Relaxed structures: HfNbO4

In HfNbO4, one Hf atom in 4 was replaced by Y, Zr or Ta. All runs used one cell of 24 atoms, in which the atoms and the lattice relaxed.

Zr substituting for Hf in HfNbO4 (P-4m2), 1 in 4, relaxed in PBEsol (VASP):
{"group": "I-4m2", "cell": {"a": 7.093, "c": 10.085}, "sites": [["Hf", "2d", 0, 0.5, 0.75], ["Hf", "4e", 0, 0, 0.2511], ["Nb", "8g", 0.2495, 0.2495, 0], ["O", "8i", 0, 0.247, 0.1448], ["O", "8i", 0, 0.2486, 0.6461], ["O", "8i", 0, 0.2503, 0.4006], ["O", "8i", 0, 0.2545, 0.8996], ["Zr", "2c", 0, 0.5, 0.25]]}

Ta substituting for Hf in HfNbO4 (P-4m2), 1 in 4, relaxed in PBEsol (VASP):
{"group": "I-4m2", "cell": {"a": 7.078, "c": 10.151}, "sites": [["Hf", "2d", 0, 0.5, 0.75], ["Hf", "4e", 0, 0, 0.2527], ["Nb", "8g", 0.2491, 0.2491, 0.5], ["O", "8i", 0, 0.2114, 0.8987], ["O", "8i", 0, 0.2205, 0.3965], ["O", "8i", 0, 0.2659, 0.6427], ["O", "8i", 0, 0.274, 0.1475], ["Ta", "2c", 0, 0.5, 0.25]]}
